Relaxed structures: Al4SiGe3P4

Biaxial strain was applied to Al4SiGe3P4 in the (001) plane. Positive strain is tensile. Indices refer to the conventional cell of the ordered crystal (Cm). The atoms and the rest of the lattice relaxed, so that the only stress is the imposed one.

Al4SiGe3P4 (Cm), -2% biaxial strain in the (001) plane, relaxed in r2SCAN:
{"group": "Cm", "cell": {"a": 19.045, "b": 3.824, "c": 6.825, "beta": 96.42}, "sites": [["Al", "2a", 0.001, 0.5, 0.5015], ["Al", "2a", 0.0032, 0, 0.0017], ["Al", "2a", 0.166, 0.5, 0.224], ["Al", "2a", 0.1662, 0, 0.7232], ["Ge", "2a", 0.3292, 0, 0.1122], ["Ge", "2a", 0.3297, 0.5, 0.6068], ["Ge", "2a", 0.3734, 0.5, 0.954], ["P", "2a", 0.0426, 0, 0.6837], ["P", "2a", 0.0427, 0.5, 0.1855], ["P", "2a", 0.206, 0, 0.0668], ["P", "2a", 0.2064, 0.5, 0.5666], ["Si", "2a", 0.3715, 0, 0.4532]]}

Al4SiGe3P4 (Cm), -2% biaxial strain in the (001) plane, relaxed in PBEsol:
{"group": "Cm", "cell": {"a": 19.011, "b": 3.82, "c": 6.822, "beta": 96.41}, "sites": [["Al", "2a", 0.3338, 0.5, 0.2768], ["Al", "2a", 0.334, 0, 0.7758], ["Al", "2a", 0.4965, 0.5, 0.998], ["Al", "2a", 0.4991, 0, 0.4982], ["Ge", "2a", 0.1264, 0, 0.0463], ["Ge", "2a", 0.1702, 0, 0.3933], ["Ge", "2a", 0.1708, 0.5, 0.8879], ["P", "2a", 0.2937, 0, 0.4336], ["P", "2a", 0.2942, 0.5, 0.9335], ["P", "2a", 0.4574, 0, 0.814], ["P", "2a", 0.4575, 0.5, 0.3162], ["Si", "2a", 0.1285, 0.5, 0.5472]]}

Al4SiGe3P4 (Cm), -1% biaxial strain in the (001) plane, relaxed in r2SCAN:
{"group": "Cm", "cell": {"a": 19.24, "b": 3.863, "c": 6.787, "beta": 96.52}, "sites": [["Al", "2a", 0.3339, 0.5, 0.2776], ["Al", "2a", 0.3341, 0, 0.7768], ["Al", "2a", 0.497, 0.5, 0.9989], ["Al", "2a", 0.4992, 0, 0.4992], ["Ge", "2a", 0.1266, 0, 0.0438], ["Ge", "2a", 0.1705, 0, 0.393], ["Ge", "2a", 0.171, 0.5, 0.8877], ["P", "2a", 0.2934, 0, 0.4322], ["P", "2a", 0.2938, 0.5, 0.932], ["P", "2a", 0.457, 0, 0.8165], ["P", "2a", 0.4571, 0.5, 0.3183], ["Si", "2a", 0.1285, 0.5, 0.5448]]}

Al4SiGe3P4 (Cm), -1% biaxial strain in the (001) plane, relaxed in PBEsol:
{"group": "Cm", "cell": {"a": 19.205, "b": 3.859, "c": 6.78, "beta": 96.52}, "sites": [["Al", "2a", 0.3339, 0.5, 0.2777], ["Al", "2a", 0.3341, 0, 0.7767], ["Al", "2a", 0.4968, 0.5, 0.9987], ["Al", "2a", 0.4993, 0, 0.499], ["Ge", "2a", 0.1264, 0, 0.0438], ["Ge", "2a", 0.1705, 0, 0.3931], ["Ge", "2a", 0.1711, 0.5, 0.8877], ["P", "2a", 0.2934, 0, 0.4323], ["P", "2a", 0.294, 0.5, 0.9322], ["P", "2a", 0.4571, 0, 0.8162], ["P", "2a", 0.4572, 0.5, 0.3184], ["Si", "2a", 0.1285, 0.5, 0.545]]}

Al4SiGe3P4 (Cm), +1% biaxial strain in the (001) plane, relaxed in r2SCAN:
{"group": "Cm", "cell": {"a": 19.628, "b": 3.941, "c": 6.717, "beta": 96.77}, "sites": [["Al", "2a", 0.3342, 0.5, 0.2793], ["Al", "2a", 0.3343, 0, 0.7784], ["Al", "2a", 0.4973, 0.5, 0.9997], ["Al", "2a", 0.4995, 0, 0.5001], ["Ge", "2a", 0.1265, 0, 0.0398], ["Ge", "2a", 0.1709, 0, 0.393], ["Ge", "2a", 0.1714, 0.5, 0.8876], ["P", "2a", 0.293, 0, 0.4301], ["P", "2a", 0.2934, 0.5, 0.9299], ["P", "2a", 0.4565, 0, 0.8199], ["P", "2a", 0.4566, 0.5, 0.3217], ["Si", "2a", 0.1285, 0.5, 0.5412]]}

Al4SiGe3P4 (Cm), +1% biaxial strain in the (001) plane, relaxed in PBEsol:
{"group": "Cm", "cell": {"a": 19.593, "b": 3.937, "c": 6.702, "beta": 96.77}, "sites": [["Al", "2a", 0.0004, 0.5, 0.4998], ["Al", "2a", 0.0029, 0, 0.0002], ["Al", "2a", 0.1657, 0.5, 0.2216], ["Al", "2a", 0.1658, 0, 0.7205], ["Ge", "2a", 0.3285, 0, 0.1124], ["Ge", "2a", 0.3291, 0.5, 0.607], ["Ge", "2a", 0.3737, 0.5, 0.9606], ["P", "2a", 0.0433, 0, 0.6777], ["P", "2a", 0.0435, 0.5, 0.18], ["P", "2a", 0.2065, 0, 0.0702], ["P", "2a", 0.207, 0.5, 0.5702], ["Si", "2a", 0.3716, 0, 0.459]]}

Al4SiGe3P4 (Cm), +2% biaxial strain in the (001) plane, relaxed in r2SCAN:
{"group": "Cm", "cell": {"a": 19.823, "b": 3.98, "c": 6.685, "beta": 96.9}, "sites": [["Al", "2a", 0.3343, 0.5, 0.2801], ["Al", "2a", 0.3344, 0, 0.7792], ["Al", "2a", 0.4974, 0.5, 0], ["Al", "2a", 0.4996, 0, 0.5005], ["Ge", "2a", 0.1265, 0, 0.038], ["Ge", "2a", 0.171, 0, 0.3931], ["Ge", "2a", 0.1716, 0.5, 0.8877], ["P", "2a", 0.2928, 0, 0.4291], ["P", "2a", 0.2933, 0.5, 0.9289], ["P", "2a", 0.4563, 0, 0.8214], ["P", "2a", 0.4564, 0.5, 0.3232], ["Si", "2a", 0.1285, 0.5, 0.5396]]}

Al4SiGe3P4 (Cm), +2% biaxial strain in the (001) plane, relaxed in PBEsol:
{"group": "Cm", "cell": {"a": 19.787, "b": 3.976, "c": 6.667, "beta": 96.91}, "sites": [["Al", "2a", 0.3343, 0.5, 0.2804], ["Al", "2a", 0.3344, 0, 0.7792], ["Al", "2a", 0.4972, 0.5, 0.0001], ["Al", "2a", 0.4997, 0, 0.5006], ["Ge", "2a", 0.1263, 0, 0.0374], ["Ge", "2a", 0.171, 0, 0.3931], ["Ge", "2a", 0.1717, 0.5, 0.8877], ["P", "2a", 0.2928, 0, 0.4287], ["P", "2a", 0.2934, 0.5, 0.9287], ["P", "2a", 0.4563, 0, 0.8216], ["P", "2a", 0.4565, 0.5, 0.3239], ["Si", "2a", 0.1284, 0.5, 0.5392]]}

Al4SiGe3P4 (Cm), +2% biaxial strain in the (001) plane, other dimensions held, relaxed in r2SCAN:
{"group": "Cm", "cell": {"a": 19.823, "b": 3.98, "c": 6.752, "beta": 96.77}, "sites": [["Al", "2a", 0.3342, 0.5, 0.2794], ["Al", "2a", 0.3343, 0, 0.7785], ["Al", "2a", 0.4972, 0.5, 0.9997], ["Al", "2a", 0.4994, 0, 0.5001], ["Ge", "2a", 0.1267, 0, 0.0395], ["Ge", "2a", 0.1709, 0, 0.3931], ["Ge", "2a", 0.1715, 0.5, 0.8876], ["P", "2a", 0.293, 0, 0.4299], ["P", "2a", 0.2934, 0.5, 0.9296], ["P", "2a", 0.4564, 0, 0.8203], ["P", "2a", 0.4565, 0.5, 0.322], ["Si", "2a", 0.1286, 0.5, 0.5409]]}

Al4SiGe3P4 (Cm), +2% biaxial strain in the (001) plane, other dimensions held, relaxed in PBEsol:
{"group": "Cm", "cell": {"a": 19.787, "b": 3.976, "c": 6.742, "beta": 96.77}, "sites": [["Al", "2a", 0.3342, 0.5, 0.2796], ["Al", "2a", 0.3343, 0, 0.7785], ["Al", "2a", 0.4971, 0.5, 0.9998], ["Al", "2a", 0.4995, 0, 0.5002], ["Ge", "2a", 0.1265, 0, 0.0391], ["Ge", "2a", 0.1709, 0, 0.3931], ["Ge", "2a", 0.1716, 0.5, 0.8876], ["P", "2a", 0.2929, 0, 0.4297], ["P", "2a", 0.2935, 0.5, 0.9295], ["P", "2a", 0.4564, 0, 0.8204], ["P", "2a", 0.4566, 0.5, 0.3225], ["Si", "2a", 0.1285, 0.5, 0.5408]]}
